Relaxed structures from a DFT study of Zn on Ga's site in Ga2O3 (C2/m)

They can include metastable forms and reference structures, such as a clean host or a free molecule. Learned potentials proposed many of the starting structures, and made any amorphous part.

A periodic cell (Ga31O48Zn, charge -1), relaxed in r2SCAN:
80
Lattice="7.5168 1.5199 -5.6385 -6.1282 7.5993 -0.0024 4.7396 7.5993 5.6432" pbc="T T T"
O 3.421 6.08 -5.286
Ga 5.317 3.046 -4.591
Ga 5.311 6.08 -4.597
O 7.168 3.09 -4.294
O 1.038 7.547 -4.295
Ga 8.203 4.535 -3.984
Ga 2.075 6.103 -3.978
Zn 2.104 9.118 -3.97
O 4.916 1.52 -3.443
O 4.92 4.572 -3.431
O 4.965 7.596 -3.437
O 2.569 3.04 -2.195
O 2.57 6.08 -2.201
O 8.684 7.602 -2.212
O 2.569 12.159 -2.211
O 2.619 9.12 -2.126
Ga 5.425 4.558 -1.668
Ga -0.698 6.075 -1.678
Ga 5.414 7.6 -1.66
Ga -0.687 9.12 -1.689
Ga 5.414 10.632 -1.663
O 0.304 4.559 -1.377
O 6.422 6.08 -1.379
O 0.297 7.595 -1.379
O 6.419 9.116 -1.371
O 0.299 10.643 -1.376
O 6.416 12.153 -1.369
Ga 8.333 6.076 -1.055
Ga 2.216 7.614 -1.054
Ga 2.216 10.628 -1.056
Ga 2.219 1.507 -1.035
Ga 2.211 4.565 -1.041
Ga 8.332 9.12 -1.044
O 4.098 4.567 -0.351
O -2.015 6.057 -0.363
O -2.006 9.142 -0.366
O 10.207 9.12 -0.362
O 4.081 13.664 -0.37
O 4.108 7.591 -0.326
O 4.106 10.645 -0.331
O -4.034 7.601 0.279
O 8.163 7.596 0.343
O 2.033 12.156 0.349
O 2.042 3.048 0.356
O 2.036 6.086 0.358
O 2.037 9.118 0.391
O 8.16 10.642 0.357
Ga -2.225 7.597 1.029
Ga -2.203 10.64 1.036
Ga 3.926 12.156 1.043
Ga 3.927 15.194 1.046
Ga 3.925 6.086 1.057
Ga 3.92 9.121 1.067
O -0.297 4.559 1.373
O 5.839 6.083 1.368
O -0.308 7.602 1.371
O 5.836 9.128 1.375
O -0.296 10.651 1.379
O 5.832 12.157 1.388
Ga 0.689 6.081 1.653
Ga 6.835 7.607 1.657
Ga 0.686 9.122 1.666
Ga 6.837 10.648 1.677
Ga 0.71 12.166 1.664
O 3.569 4.561 2.204
O 3.575 7.599 2.226
O -2.545 9.124 2.198
O 3.562 10.645 2.218
O 3.529 13.662 2.203
O 1.158 9.123 3.44
O 1.165 12.163 3.44
O 1.198 15.199 3.412
Ga 4.052 7.6 4.006
Ga 4.042 10.639 3.991
Ga -2.091 12.157 3.977
O 5.049 9.124 4.247
O -1.085 13.672 4.242
Ga 0.807 10.646 4.602
Ga 0.821 13.695 4.606
O 2.691 10.652 5.275

A periodic cell (Ga31O48Zn, charge +1), relaxed in r2SCAN:
80
Lattice="7.5168 1.5199 -5.6385 -6.1282 7.5993 -0.0024 4.7396 7.5993 5.6432" pbc="T T T"
O 3.429 6.091 -5.305
Ga 5.276 3.095 -4.567
Ga 5.333 6.097 -4.603
Zn 2.066 9.412 -4.504
O 7.106 3.248 -4.207
Ga 8.242 4.634 -3.944
Ga 2.253 6.03 -3.901
O 1.26 7.661 -3.809
O 4.986 1.542 -3.405
O 4.86 4.619 -3.424
O 4.94 7.618 -3.443
O 1.932 8.511 -2.735
O 2.582 3.013 -2.228
O 8.749 7.629 -2.181
O 2.599 12.2 -2.159
O 2.615 5.963 -2.129
Ga 5.403 4.577 -1.672
Ga 5.435 7.604 -1.682
Ga -0.599 9.095 -1.653
Ga 5.441 10.634 -1.689
Ga -0.692 6.016 -1.633
O 0.309 4.499 -1.38
O 6.432 6.087 -1.359
O 6.434 9.121 -1.356
O 0.339 10.672 -1.39
O 6.437 12.145 -1.381
O 0.235 7.52 -1.182
Ga 2.294 1.488 -1.123
Ga 2.205 4.475 -1.008
Ga 8.35 6.144 -1.023
Ga 2.146 7.463 -1.027
Ga 8.348 9.149 -1.044
Ga 2.144 10.839 -0.886
O 4.039 7.643 -0.423
O -1.966 9.156 -0.37
O 4.051 10.638 -0.413
O 4.106 4.545 -0.328
O -2.011 6.032 -0.347
O 10.262 9.11 -0.303
O 4.137 13.736 -0.286
O -3.938 7.594 0.178
O 2.014 9.151 0.214
O 8.167 10.637 0.347
O 2.045 3.015 0.367
O 2.039 6.046 0.391
O 8.155 7.628 0.353
O 2.05 12.251 0.422
Ga -2.174 7.6 1.016
Ga 3.917 9.127 0.989
Ga -2.195 10.62 1.046
Ga 3.901 6.055 1.052
Ga 3.965 12.205 1.09
Ga 3.848 15.244 1.101
O 5.806 9.142 1.349
O -0.29 4.616 1.413
O 5.791 6.104 1.372
O -0.272 10.649 1.362
O 5.872 12.198 1.368
O -0.289 7.635 1.459
Ga 6.793 7.622 1.623
Ga 0.734 9.141 1.644
Ga 0.707 6.12 1.696
Ga 6.822 10.645 1.651
Ga 0.658 12.196 1.682
O 3.59 4.544 2.236
O 3.543 7.615 2.168
O -2.599 9.099 2.196
O 3.581 10.64 2.174
O 3.624 13.716 2.232
O 1.224 15.173 3.349
O 1.228 9.13 3.42
O 1.176 12.17 3.428
Ga 4.019 7.586 3.945
Ga 4.038 10.589 3.973
Ga -2.07 12.158 4.008
O 5.058 9.077 4.279
O -1.1 13.691 4.368
Ga 0.828 10.648 4.583
Ga 0.859 13.686 4.561
O 2.692 10.656 5.271

A periodic cell (Ga31O48Zn, charge +1, atomic moments summing to 1.8 μB), relaxed in r2SCAN:
80
Lattice="7.5168 1.5199 -5.6385 -6.1282 7.5993 -0.0024 4.7396 7.5993 5.6432" pbc="T T T"
O 3.427 6.085 -5.288
Ga 5.281 3.049 -4.605
Ga 5.315 6.086 -4.596
O 7.186 3.083 -4.316
O 1.054 7.559 -4.307
Ga 8.226 4.57 -3.981
Ga 2.098 6.073 -3.98
Zn 2.129 9.12 -3.988
O 4.949 1.52 -3.443
O 4.943 4.565 -3.434
O 4.959 7.603 -3.431
O 2.565 3.038 -2.203
O 2.57 6.084 -2.207
O 8.69 7.601 -2.206
O 2.575 9.118 -2.154
O 2.566 12.152 -2.209
Ga 5.422 4.559 -1.661
Ga -0.691 6.074 -1.667
Ga 5.433 7.593 -1.657
Ga -0.699 9.117 -1.674
Ga 5.434 10.636 -1.66
O 0.306 4.557 -1.376
O 6.425 6.072 -1.36
O 0.316 7.602 -1.404
O 6.425 9.115 -1.366
O 0.312 10.635 -1.406
O 6.424 12.159 -1.374
Ga 2.221 1.519 -1.038
Ga 2.211 4.562 -1.042
Ga 8.333 6.079 -1.05
Ga 2.218 7.585 -1.023
Ga 8.33 9.121 -1.049
Ga 2.214 10.649 -1.026
O 4.094 4.56 -0.352
O -2.018 6.071 -0.362
O -2.016 9.132 -0.361
O 10.208 9.123 -0.351
O 4.082 13.672 -0.36
O 4.102 7.599 -0.341
O 4.099 10.636 -0.349
O -4.043 7.6 0.293
O 8.152 7.599 0.349
O 2.042 3.038 0.353
O 2.039 6.079 0.359
O 2.037 9.119 0.365
O 8.152 10.641 0.352
O 2.036 12.161 0.355
Ga -2.207 7.596 1.037
Ga -2.204 10.64 1.04
Ga 3.924 12.157 1.04
Ga 3.893 15.196 1.03
Ga 3.922 6.081 1.052
Ga 3.922 9.121 1.054
O -0.292 10.647 1.347
O -0.298 4.564 1.372
O 5.825 6.083 1.392
O -0.294 7.604 1.351
O 5.824 9.126 1.387
O 5.826 12.159 1.376
Ga 0.697 6.082 1.66
Ga 6.822 7.606 1.656
Ga 0.694 9.125 1.661
Ga 6.825 10.644 1.667
Ga 0.704 12.166 1.661
O 3.565 4.561 2.206
O 3.572 7.601 2.22
O -2.552 9.117 2.202
O 3.56 10.641 2.212
O 3.555 13.677 2.205
O 1.169 9.123 3.433
O 1.17 12.163 3.436
O 1.178 15.201 3.424
Ga 4.03 7.597 3.995
Ga 4.03 10.649 3.986
Ga -2.1 12.149 3.976
O 5.027 9.123 4.315
O -1.102 13.673 4.311
Ga 0.809 10.642 4.597
Ga 0.83 13.681 4.601
O 2.692 10.648 5.283

A periodic cell (Ga31O48Zn, atomic moments summing to 0.9 μB), relaxed in r2SCAN:
80
Lattice="7.5168 1.5199 -5.6385 -6.1282 7.5993 -0.0024 4.7396 7.5993 5.6432" pbc="T T T"
O 3.421 6.086 -5.289
Ga 5.289 3.053 -4.6
Ga 5.313 6.089 -4.599
O 7.185 3.086 -4.319
O 1.054 7.569 -4.314
Ga 8.221 4.564 -3.984
Ga 2.087 6.089 -3.982
Zn 2.121 9.128 -3.974
O 4.94 1.524 -3.446
O 4.932 4.572 -3.438
O 4.961 7.605 -3.44
O 2.562 3.042 -2.204
O 2.567 6.087 -2.209
O 8.684 7.606 -2.211
O 2.566 12.16 -2.213
O 2.613 9.125 -2.149
Ga 5.42 4.566 -1.668
Ga -0.696 6.078 -1.676
Ga 5.416 7.604 -1.665
Ga -0.692 9.124 -1.681
Ga 5.415 10.639 -1.669
O 0.303 4.562 -1.38
O 6.419 6.084 -1.376
O 0.305 7.602 -1.409
O 6.415 9.122 -1.371
O 0.303 10.647 -1.409
O 6.414 12.16 -1.374
Ga 8.326 6.082 -1.055
Ga 8.323 9.124 -1.051
Ga 2.22 1.519 -1.038
Ga 2.209 4.567 -1.047
Ga 2.208 7.605 -1.045
Ga 2.205 10.644 -1.045
O 4.093 4.57 -0.356
O -2.017 6.068 -0.366
O -2.013 9.142 -0.369
O 10.204 9.126 -0.356
O 4.079 13.676 -0.365
O 4.097 7.603 -0.339
O 4.094 10.645 -0.345
O -4.038 7.607 0.289
O 8.151 7.603 0.345
O 2.029 12.165 0.348
O 2.042 3.046 0.351
O 2.034 6.087 0.353
O 2.033 9.123 0.369
O 8.15 10.645 0.352
Ga 3.92 6.087 1.049
Ga -2.212 7.602 1.028
Ga -2.201 10.645 1.035
Ga 3.918 12.16 1.04
Ga 3.9 15.197 1.037
Ga 3.916 9.126 1.057
O -0.297 4.565 1.371
O 5.826 6.086 1.38
O -0.3 7.608 1.356
O 5.822 9.131 1.384
O -0.295 10.654 1.362
O 5.824 12.165 1.379
Ga 0.691 6.087 1.654
Ga 6.819 7.609 1.652
Ga 0.688 9.129 1.662
Ga 6.823 10.65 1.668
Ga 0.703 12.171 1.662
O 3.564 4.567 2.202
O 3.572 7.604 2.221
O -2.55 9.127 2.192
O 3.558 10.647 2.212
O 3.54 13.676 2.2
O 1.161 9.127 3.435
O 1.161 12.169 3.438
O 1.179 15.204 3.416
Ga 4.034 7.602 3.998
Ga 4.032 10.65 3.984
Ga -2.1 12.156 3.972
O 5.031 9.127 4.292
O -1.1 13.677 4.29
Ga 0.804 10.648 4.594
Ga 0.827 13.691 4.604
O 2.69 10.651 5.28

A periodic cell (Ga31O48Zn, charge -1), relaxed in r2SCAN:
80
Lattice="7.5168 1.5199 -5.6385 -6.1282 7.5993 -0.0024 4.7396 7.5993 5.6432" pbc="T T T"
O 3.412 6.051 -5.293
Ga 5.323 3.038 -4.597
Ga 5.314 6.091 -4.594
O 7.23 3.042 -4.255
O 1.098 7.599 -4.263
Ga 8.232 4.561 -3.969
Ga 2.098 6.08 -3.976
Ga 2.117 9.118 -3.99
O 4.963 1.518 -3.443
O 4.957 4.545 -3.438
O 4.871 7.504 -3.394
O 2.549 3.043 -2.214
O 2.542 6.073 -2.198
O 8.709 7.592 -2.191
O 2.559 9.113 -2.204
O 2.558 12.165 -2.193
Ga 5.432 4.558 -1.666
Ga -0.713 6.075 -1.657
Ga 5.418 7.583 -1.672
Ga -0.709 9.126 -1.661
Ga 5.419 10.638 -1.679
O 0.298 4.557 -1.381
O 6.432 6.073 -1.352
O 0.287 7.6 -1.38
O 6.418 9.111 -1.38
O 0.309 10.641 -1.382
O 6.427 12.151 -1.361
Ga 8.333 9.119 -1.051
Ga 2.219 1.511 -1.035
Ga 2.203 4.555 -1.043
Ga 8.337 6.079 -1.035
Ga 2.196 7.596 -1.043
Ga 2.212 10.636 -1.049
O 4.097 4.575 -0.361
O -2.049 5.987 -0.392
O 10.23 9.115 -0.354
O -2.047 9.21 -0.397
O 4.101 13.675 -0.355
O 4.091 7.602 -0.347
O 4.097 10.64 -0.347
O 2.021 3.062 0.344
O -4.16 7.596 0.283
O 2.042 6.077 0.354
O 8.171 7.599 0.355
O 2.045 9.127 0.351
O 8.165 10.626 0.356
O 2.041 12.158 0.36
Ga 3.928 6.083 1.039
Ga 3.928 9.121 1.044
Ga -2.207 10.626 1.035
Ga 3.928 12.158 1.046
Ga 3.933 15.198 1.046
Zn -2.216 7.597 1.088
O -0.288 4.559 1.39
O 5.838 6.084 1.372
O -0.243 7.599 1.397
O 5.836 9.118 1.368
O -0.29 10.638 1.373
O 5.832 12.161 1.375
Ga 0.71 6.083 1.669
Ga 6.837 7.602 1.664
Ga 0.709 9.116 1.664
Ga 6.827 10.641 1.66
Ga 0.699 12.158 1.662
O 3.572 4.57 2.195
O 3.571 7.602 2.206
O -2.644 9.21 2.239
O 3.569 10.64 2.207
O 3.574 13.679 2.2
O 1.188 9.124 3.443
O 1.162 12.149 3.431
O 1.195 15.195 3.423
Ga 4.051 7.593 3.98
Ga 4.041 10.638 3.984
Ga -2.087 12.145 3.965
O 5.04 9.119 4.248
O -1.09 13.665 4.245
Ga 0.816 10.638 4.6
Ga 0.828 13.681 4.607
O 2.708 10.62 5.29

A periodic cell (Ga31O48Zn, charge +1), relaxed in r2SCAN:
80
Lattice="7.5168 1.5199 -5.6385 -6.1282 7.5993 -0.0024 4.7396 7.5993 5.6432" pbc="T T T"
O 3.457 6.068 -5.275
Ga 5.399 5.918 -4.835
Ga 5.347 3.004 -4.612
O 7.246 3.063 -4.284
O 1.116 7.599 -4.305
Ga 8.24 4.575 -3.972
Ga 2.082 6.072 -4.002
Ga 2.137 9.126 -4.011
O 4.971 4.603 -3.511
O 4.989 1.518 -3.439
O 4.671 8.362 -3.091
O 4.67 9.896 -3.094
O 2.566 3.055 -2.205
O 2.56 6.122 -2.228
O 8.774 7.573 -2.191
O 2.258 9.13 -2.177
O 2.599 12.161 -2.205
Ga 5.433 4.639 -1.747
Ga -0.703 6.043 -1.694
Ga -0.617 9.159 -1.694
O 6.427 6.165 -1.497
Ga 5.459 7.699 -1.496
Ga 5.46 10.557 -1.502
O 6.395 12.108 -1.457
O 0.304 4.536 -1.366
O 0.213 7.572 -1.263
O 0.253 10.737 -1.327
O 6.53 9.125 -1.168
Ga 2.226 1.505 -1.06
Ga 2.197 4.592 -1.093
Ga 8.349 6.085 -1.035
Ga 2.153 7.611 -1.034
Ga 8.423 9.103 -1.04
Ga 2.171 10.657 -1.034
O 4.098 4.673 -0.444
O -2.035 5.926 -0.384
O -2.005 9.258 -0.398
O 4.111 13.648 -0.362
O 4.05 7.636 -0.312
O 10.262 9.102 -0.342
O 4.056 10.622 -0.313
O 2.03 6.074 0.337
O -4.129 7.589 0.256
O 2.008 12.174 0.346
O 2.084 3.028 0.381
O 8.199 7.578 0.366
O 2.01 9.135 0.376
O 8.199 10.652 0.367
Zn -2.04 7.596 0.73
Ga -2.124 10.804 0.792
Ga 3.91 6.126 1.048
Ga 3.922 12.154 1.033
Ga 3.955 15.186 1.04
Ga 3.89 9.125 1.087
O 5.834 6.09 1.319
O 5.845 12.138 1.342
O -0.313 4.583 1.393
O 5.817 9.107 1.436
O -0.347 10.609 1.419
O -0.269 7.583 1.524
Ga 0.743 6.084 1.686
Ga 6.858 7.597 1.67
Ga 0.709 9.104 1.69
Ga 6.851 10.62 1.659
Ga 0.677 12.153 1.661
O 3.577 4.529 2.134
O 3.534 7.597 2.228
O 3.538 10.657 2.201
O 3.591 13.667 2.187
O 1.204 9.108 3.449
O 1.142 12.137 3.432
O 1.243 15.174 3.426
Ga 4.09 10.602 3.931
Ga -2.127 12.123 3.923
Ga 4.069 7.572 3.985
O 5.068 9.093 4.242
O -1.098 13.625 4.2
Ga 0.804 10.607 4.567
Ga 0.794 13.669 4.591
O 2.733 10.555 5.21

A periodic cell (Ga31O48Zn, charge +1, atomic moments summing to 1.8 μB), relaxed in r2SCAN:
80
Lattice="7.5168 1.5199 -5.6385 -6.1282 7.5993 -0.0024 4.7396 7.5993 5.6432" pbc="T T T"
O 3.416 6.07 -5.294
Ga 5.316 3.036 -4.597
Ga 5.308 6.064 -4.607
O 7.222 3.045 -4.263
O 1.091 7.602 -4.263
Ga 8.218 4.564 -3.978
Ga 2.086 6.08 -3.987
Ga 2.092 9.124 -3.975
O 4.951 1.518 -3.438
O 4.94 4.553 -3.434
O 4.886 7.547 -3.412
O 2.557 3.046 -2.208
O 2.561 6.084 -2.206
O 8.708 7.595 -2.195
O 2.564 9.116 -2.202
O 2.576 12.155 -2.206
Ga 5.43 4.553 -1.664
Ga -0.701 6.073 -1.668
Ga 5.432 7.585 -1.65
Ga -0.699 9.119 -1.671
Ga 5.431 10.629 -1.651
O 0.301 4.557 -1.364
O 6.435 6.069 -1.372
O 0.291 7.595 -1.351
O 6.436 9.109 -1.407
O 0.304 10.637 -1.377
O 6.426 12.151 -1.375
Ga 2.206 1.521 -1.045
Ga 2.208 4.562 -1.035
Ga 8.34 6.079 -1.033
Ga 2.208 7.604 -1.037
Ga 8.346 9.118 -1.038
Ga 2.208 10.635 -1.041
O 4.093 4.573 -0.359
O -2.047 6.025 -0.373
O 4.094 7.6 -0.35
O -2.044 9.175 -0.378
O 4.095 10.632 -0.351
O 10.229 9.117 -0.347
O 4.096 13.673 -0.35
O -4.132 7.597 0.315
O 2.031 3.048 0.351
O 2.038 6.084 0.354
O 8.167 7.598 0.355
O 2.04 9.12 0.357
O 8.167 10.633 0.354
O 2.04 12.155 0.351
Ga 3.931 6.085 1.047
Zn -2.209 7.595 1.03
Ga -2.203 10.65 1.025
Ga 3.924 12.157 1.045
Ga 3.922 15.197 1.044
Ga 3.93 9.12 1.051
O -0.303 4.566 1.384
O 5.837 6.082 1.376
O -0.272 7.601 1.364
O 5.839 9.118 1.362
O -0.298 10.64 1.373
O 5.832 12.158 1.372
Ga 0.717 6.073 1.674
Ga 6.838 7.602 1.668
Ga 0.714 9.132 1.669
Ga 6.832 10.639 1.657
Ga 0.705 12.161 1.657
O 3.564 4.56 2.201
O 3.564 7.6 2.205
O -2.619 9.159 2.22
O 3.566 10.64 2.208
O 3.565 13.678 2.205
O 1.186 9.119 3.44
O 1.171 12.15 3.434
O 1.187 15.197 3.437
Ga 4.037 7.595 3.977
Ga 4.041 10.634 3.981
Ga -2.096 12.15 3.975
O 5.04 9.114 4.261
O -1.093 13.671 4.262
Ga 0.817 10.631 4.601
Ga 0.815 13.673 4.593
O 2.707 10.631 5.288

A periodic cell (Ga31O48Zn, atomic moments summing to 0.9 μB), relaxed in r2SCAN:
80
Lattice="7.5168 1.5199 -5.6385 -6.1282 7.5993 -0.0024 4.7396 7.5993 5.6432" pbc="T T T"
O 3.423 6.065 -5.289
Ga 5.322 3.037 -4.599
Ga 5.322 6.073 -4.605
O 7.225 3.046 -4.256
O 1.094 7.597 -4.265
Ga 8.226 4.564 -3.975
Ga 2.091 6.079 -3.984
Ga 2.104 9.12 -3.99
O 4.956 1.519 -3.439
O 4.951 4.556 -3.438
O 4.89 7.549 -3.416
O 2.561 3.035 -2.202
O 2.568 6.077 -2.208
O 8.723 7.589 -2.192
O 2.568 9.112 -2.211
O 2.576 12.158 -2.203
Ga 5.439 4.553 -1.667
Ga -0.695 6.076 -1.666
Ga 5.437 7.589 -1.659
Ga -0.693 9.115 -1.67
Ga 5.435 10.628 -1.666
O 0.305 4.556 -1.374
O 6.438 6.072 -1.377
O 0.299 7.595 -1.374
O 6.436 9.11 -1.393
O 0.308 10.635 -1.38
O 6.43 12.15 -1.374
Ga 8.348 9.118 -1.05
Ga 2.217 10.631 -1.051
Ga 2.198 1.505 -1.033
Ga 2.213 4.558 -1.039
Ga 8.343 6.078 -1.037
Ga 2.209 7.599 -1.043
O 4.105 4.561 -0.361
O -2.04 6.023 -0.375
O 4.101 7.598 -0.355
O -2.039 9.172 -0.379
O 4.104 10.636 -0.355
O 4.102 13.671 -0.35
O 10.232 9.117 -0.35
O 2.055 6.072 0.346
O -4.154 7.595 0.293
O 2.055 9.125 0.346
O 2.035 3.048 0.351
O 8.172 7.598 0.353
O 8.171 10.632 0.354
O 2.043 12.154 0.352
Ga 3.937 6.081 1.041
Zn -2.193 7.596 1.031
Ga 3.936 9.119 1.044
Ga -2.196 10.638 1.03
Ga 3.931 12.156 1.042
Ga 3.929 15.197 1.045
O -0.287 4.569 1.384
O 5.844 6.078 1.371
O -0.239 7.596 1.397
O 5.844 9.116 1.366
O -0.285 10.632 1.377
O 5.839 12.153 1.376
Ga 0.732 6.085 1.67
Ga 6.843 7.598 1.667
Ga 0.726 9.111 1.664
Ga 6.839 10.635 1.663
Ga 0.71 12.155 1.662
O 3.569 4.556 2.196
O 3.571 7.598 2.199
O -2.615 9.16 2.218
O 3.569 10.64 2.202
O 3.571 13.674 2.203
O 1.199 9.127 3.443
O 1.176 12.157 3.439
O 1.196 15.195 3.431
Ga 4.043 7.591 3.975
Ga 4.043 10.637 3.975
Ga -2.093 12.145 3.969
O 5.034 9.117 4.247
O -1.096 13.664 4.244
Ga 0.82 10.636 4.6
Ga 0.808 13.684 4.605
O 2.713 10.634 5.288

A periodic cell (Ga63O96Zn, charge -1), relaxed in r2SCAN:
160
Lattice="0 -12.1589 0 10.8679 0 5.6456 -2.7772 -6.0795 11.2817" pbc="T T T"
O -0.298 -7.593 1.378
O -0.301 -4.566 1.378
Zn 0.713 -12.16 1.666
Ga 0.684 -9.142 1.659
Ga 0.7 -6.078 1.663
Ga 0.683 -3.019 1.657
O 3.581 -10.633 2.201
O 3.572 -7.594 2.205
O 3.571 -4.562 2.205
O 3.579 -1.524 2.202
O 1.186 -9.116 3.435
O 1.184 -6.08 3.434
O 1.185 -3.044 3.434
O 1.228 -12.159 3.508
Ga 4.029 -10.645 3.977
Ga 4.04 -7.602 3.978
Ga 4.04 -4.561 3.978
Ga 4.028 -1.519 3.978
O 5.034 -12.161 4.27
O 5.034 -9.123 4.266
O 5.036 -6.081 4.265
O 5.033 -3.04 4.266
Ga 0.83 -13.664 4.583
Ga 6.947 -12.159 4.594
Ga 0.83 -10.654 4.584
Ga 6.942 -9.117 4.594
Ga 0.822 -7.604 4.588
Ga 6.945 -6.079 4.598
Ga 0.821 -4.556 4.588
Ga 6.941 -3.04 4.594
O 2.722 -13.689 5.313
O 8.817 -12.159 5.277
O 2.723 -10.628 5.312
O 8.816 -9.1 5.274
O 2.711 -7.597 5.288
O 8.832 -6.08 5.286
O 2.71 -4.561 5.288
O 8.816 -3.059 5.274
O 0.656 -12.159 6.034
O 6.775 -10.633 5.99
O 0.654 -9.117 5.997
O 6.77 -7.592 5.992
O 0.65 -6.079 5.986
O 6.769 -4.565 5.992
O 0.653 -3.041 5.996
O 6.774 -1.525 5.99
Ga 2.538 -12.159 6.697
Ga 8.669 -10.635 6.695
Ga 2.541 -9.121 6.688
Ga 8.664 -7.601 6.689
Ga 2.536 -6.079 6.683
Ga 8.662 -4.559 6.688
Ga 2.539 -3.037 6.688
Ga 8.669 -1.525 6.695
O -1.683 -13.676 7.026
O 4.451 -12.156 7.028
O -1.683 -10.633 7.026
O 10.518 -10.589 6.992
O 4.452 -9.114 7.024
O -1.685 -7.599 7.001
O 4.446 -6.077 7.019
O -1.684 -4.552 7.002
O 4.451 -3.039 7.024
O 10.518 -1.571 6.993
Ga -0.68 -15.195 7.306
Ga 5.451 -13.676 7.305
Ga -0.685 -12.154 7.317
Ga 5.451 -10.634 7.305
Ga -0.68 -9.113 7.306
Ga 5.447 -7.594 7.307
Ga -0.69 -6.075 7.288
Ga 5.447 -4.558 7.307
O 8.262 -12.159 7.848
O 2.186 -7.599 7.842
O 8.295 -6.081 7.849
O 2.186 -4.559 7.843
O 2.183 -13.682 7.858
O 2.183 -10.635 7.857
O 8.261 -9.103 7.853
O 8.259 -3.058 7.853
O -0.182 -6.078 9.04
O -0.208 -15.2 9.079
O 5.918 -13.68 9.081
O -0.215 -12.158 9.09
O 5.919 -10.638 9.081
O -0.208 -9.115 9.079
O 5.917 -7.596 9.082
O 5.917 -4.563 9.082
Ga 2.658 -13.681 9.627
Ga 8.794 -12.161 9.602
Ga 2.657 -10.643 9.627
Ga 8.779 -9.123 9.614
Ga 2.659 -7.606 9.616
Ga 8.778 -6.083 9.62
Ga 2.659 -4.559 9.617
Ga 8.779 -3.042 9.613
O 3.659 -15.199 9.907
O 9.774 -13.685 9.917
O 3.657 -12.161 9.914
O 9.774 -10.637 9.918
O 3.659 -9.124 9.906
O 9.778 -7.601 9.906
O 3.654 -6.082 9.9
O 9.777 -4.563 9.906
Ga -0.562 -16.737 10.24
Ga 5.564 -15.2 10.238
Ga -0.571 -13.686 10.244
Ga 5.57 -12.159 10.236
Ga -0.572 -10.631 10.243
Ga 5.564 -9.119 10.238
Ga -0.563 -7.578 10.241
Ga 5.559 -6.08 10.241
O 1.34 -16.693 10.923
O 7.446 -15.2 10.932
O 1.322 -13.672 10.931
O 7.455 -12.159 10.928
O 1.321 -10.643 10.93
O 7.446 -9.118 10.932
O 1.34 -7.623 10.924
O 7.444 -6.079 10.933
O -0.737 -15.192 11.638
O 5.394 -13.677 11.637
O -0.739 -12.158 11.64
O 5.394 -10.64 11.637
O -0.738 -9.123 11.637
O 5.385 -7.599 11.639
O -0.686 -6.078 11.559
O 5.386 -4.56 11.639
Ga 1.144 -15.196 12.327
Ga 7.282 -13.678 12.329
Ga 1.148 -12.157 12.327
Ga 7.282 -10.639 12.329
Ga 1.144 -9.118 12.326
Ga 7.273 -7.598 12.339
Ga 1.124 -6.079 12.315
Ga 7.273 -4.56 12.338
O 3.048 -6.076 12.647
O 3.059 -15.187 12.654
O 3.059 -12.155 12.655
O 3.059 -9.123 12.654
Ga 4.041 -16.715 12.941
Ga 4.058 -13.672 12.943
Ga 4.058 -10.637 12.943
Ga 4.04 -7.594 12.941
O 6.913 -15.195 13.491
O 6.917 -12.159 13.489
O 6.912 -9.122 13.49
O 6.917 -6.079 13.495
O 4.518 -16.716 14.712
O 4.523 -13.673 14.716
O 4.523 -10.642 14.716
O 4.518 -7.601 14.712
Ga 7.39 -15.203 15.268
Ga 7.391 -12.162 15.264
Ga 7.389 -9.119 15.269
Ga 7.395 -6.081 15.28
O 8.396 -16.717 15.522
O 8.395 -7.603 15.522
O 8.388 -13.681 15.551
O 8.387 -10.64 15.55
